Relaxed structures: B2AsSb

One point defect at a time was put into B2AsSb: Sb vacancy; O interstitial. The perfect cell has 32 atoms. Its lattice was held, and the atoms relaxed.

A neutral Sb vacancy in B2AsSb (P-4m2), 32-atom cell, spin-polarized, relaxed in PBE (VASP):
{"group": "Fmm2", "cell": {"a": 14.273, "b": 14.273, "c": 10.138}, "sites": [["As", "16e", 0.1196, 0.1238, 0.9944], ["As", "16e", 0.1271, 0.124, 0.5052], ["B", "8c", 0, 0.1281, 0.4033], ["B", "8c", 0, 0.1318, 0.8746], ["B", "8d", 0.072, 0, 0.1028], ["B", "8d", 0.134, 0, 0.6208], ["B", "16e", 0.1255, 0.2462, 0.1143], ["B", "16e", 0.2491, 0.1224, 0.3855], ["Sb", "4a", 0, 0, 0.7481], ["Sb", "8b", 0.25, 0.25, 0.2524], ["Sb", "8c", 0, 0.2392, 0.2459], ["Sb", "8d", 0.2276, 0, 0.2469]]}

A neutral O interstitial in B2AsSb (P-4m2), 32-atom cell, relaxed in PBE (VASP):
33
Lattice="-7.1366 0 5.0691 0 -7.1366 5.0691 7.1366 0 5.0691" pbc="T T T"
B -0.02 -5.367 3.858
B -0.01 -1.779 3.857
B 3.553 -1.75 3.882
As 0.016 -3.549 4.983
As 3.55 -3.487 5.022
As -0.037 -0.022 5.04
As 3.548 -0.005 5.032
As -3.58 -0.419 5.308
B -1.736 -3.511 6.096
B 1.772 -3.57 6.19
B -5.405 -0.032 6.223
B 1.765 -0.011 6.199
B -1.757 -0.115 6.324
Sb -1.708 -5.249 7.417
Sb 1.776 -5.365 7.567
Sb -1.752 -1.863 7.647
Sb -5.374 -1.816 7.585
Sb 1.767 -1.799 7.584
Sb 5.324 -1.779 7.594
B -3.508 -5.082 8.73
B -0.029 -5.358 8.928
B 3.553 -5.402 8.939
B 3.536 -1.944 8.972
B 0.013 -1.824 8.978
O -3.011 -6.279 9.278
As 3.554 -3.667 10.1
As -0.01 -3.586 10.113
As -0.025 -0.026 10.102
B 5.323 -7.134 11.269
B -1.806 -3.566 11.271
B 1.754 -3.589 11.258
Sb -1.815 -5.378 12.63
Sb 1.751 -5.346 12.614
